Relaxed structures: InGaPAs

In InGaPAs, every In atom was replaced by Sc or Au. Each began in the structure of InGaPAs, and the atoms and the lattice relaxed within its symmetry.

InGaPAs (P3m1), relaxed in PBEsol (VASP):
{"group": "P3m1", "cell": {"a": 4.068, "c": 6.705}, "sites": [["As", "1c", "2/3", "1/3", 0.3874], ["Ga", "1a", 0, 0, 0.507], ["In", "1c", "2/3", "1/3", 0.9944], ["P", "1a", 0, 0, 0.8592]]}

InGaPAs (P3m1), relaxed in PW91 (GPAW):
{"group": "P3m1", "cell": {"a": 4.129, "c": 6.802}, "sites": [["As", "1c", "2/3", "1/3", 0.3863], ["Ga", "1a", 0, 0, 0.5069], ["In", "1c", "2/3", "1/3", 0.9938], ["P", "1a", 0, 0, 0.861]]}

ScGaPAs (P3m1), relaxed in PW91 (GPAW):
{"group": "P3m1", "cell": {"a": 4.161, "c": 6.715}, "sites": [["As", "1c", "2/3", "1/3", 0.3856], ["Ga", "1a", 0, 0, 0.5101], ["P", "1a", 0, 0, 0.8694], ["Sc", "1c", "2/3", "1/3", 0.9829]]}

AuGaPAs (P3m1), relaxed in PW91 (GPAW):
{"group": "P3m1", "cell": {"a": 3.909, "c": 6.919}, "sites": [["As", "1c", "2/3", "1/3", 0.3713], ["Au", "1c", "2/3", "1/3", 0.9972], ["Ga", "1a", 0, 0, 0.5155], ["P", "1a", 0, 0, 0.8641]]}

AuGaPAs (P3m1), held on the lattice of InGaPAs, relaxed in PBEsol (VASP):
{"group": "P3m1", "cell": {"a": 4.068, "c": 6.703}, "sites": [["As", "1c", "2/3", "1/3", 0.3773], ["Au", "1c", "2/3", "1/3", 0.9824], ["Ga", "1a", 0, 0, 0.5122], ["P", "1a", 0, 0, 0.8762]]}

AuGaPAs (P3m1), held on the lattice of InGaPAs, relaxed in PW91 (GPAW):
{"group": "P3m1", "cell": {"a": 4.13, "c": 6.801}, "sites": [["As", "1c", "2/3", "1/3", 0.379], ["Au", "1c", "2/3", "1/3", 0.9821], ["Ga", "1a", 0, 0, 0.5115], ["P", "1a", 0, 0, 0.8754]]}
